Computed properties of Cd2Zn2SSe3 (R3m)

The starting structure is that of CdSe (F-43m), with 1/2 of the Cd replaced by Zn and 1/4 of the Se replaced by S in one ordered arrangement.

Our DFT code relaxed the cell in r2SCAN, with our DFT code's soft PAW datasets, plane waves to 500 eV, Gaussian smearing of 0.02 eV. That geometry also served for G0W0@HSE06 (VASP). A copy was also relaxed with PBEsol (our DFT code).

Computing times, on virtual CPUs of a shared Intel Xeon server
Method | k-points | One run
r2SCAN (our DFT code) | 7×7×7 | 3.4 min on 1 CPU
PBEsol (our DFT code) | 7×7×7 | 2.4 min on 1 CPU
r2SCAN+D3(BJ)+SOC (our DFT code) | 7×7×7 | 3.1 min on 2 CPUs
HSE06 (VASP) | 4×4×4 | not given
HISS+SOC (our DFT code) | 4×4×4 | 3.7 min on 16 CPUs
G0W0@HSE06 (VASP) | 3×3×3 | not given
evGW0@r2SCAN (VASP) | 3×3×3 | not given
One run is the wall time to compute the 8-atom cell from scratch, at fixed geometry with those k-points, plus any analysis of its bands, orbitals and charges, which differs between methods. Semilocal runs correct the energies, forces and stresses of HISS+SOC (our DFT code) for a coarse k-mesh, and a single run's time leaves them out.

The G0W0@HSE06 gap is rough, as its basis and k-mesh aren't fully converged. The formation energy's elemental references include the S8 molecule.

{"space_group": "R3m (No. 160, hexagonal axes)", "abc_angstrom": [4.102, 4.102, 40.907], "angles": [90, 90, 120], "sites": [["S", "3a", 0, 0, 0.3183], ["Zn", "3a", 0, 0, 0.0008], ["Zn", "3a", 0, 0, 0.7461], ["Se", "3a", 0, 0, 0.563], ["Se", "3a", 0, 0, 0.8058], ["Se", "3a", 0, 0, 0.0607], ["Cd", "3a", 0, 0, 0.2563], ["Cd", "3a", 0, 0, 0.4988]]}

Property | r2SCAN | G0W0@HSE06 | PBEsol
Band gap (eV) | 1.11 | 1.95 | 0.55
Formation energy (eV/atom) | −0.784 | n/a | −0.605
Volume per atom (Å³) | 24.84 | n/a | 24.29
Bulk modulus (GPa) | n/a | n/a | 59
Harmonic-mean electron mass (m_e) | 0.122 | n/a | 0.078
Harmonic-mean hole mass (m_e) | 0.32 | n/a | 0.21

In r2SCAN the gap is direct; the valence edge is mainly Se p. The self-consistent evGW0@r2SCAN in the program VASP gives a band gap of 1.77 eV.

At 0 K, r2SCAN finds no imaginary vibration at the zone centre.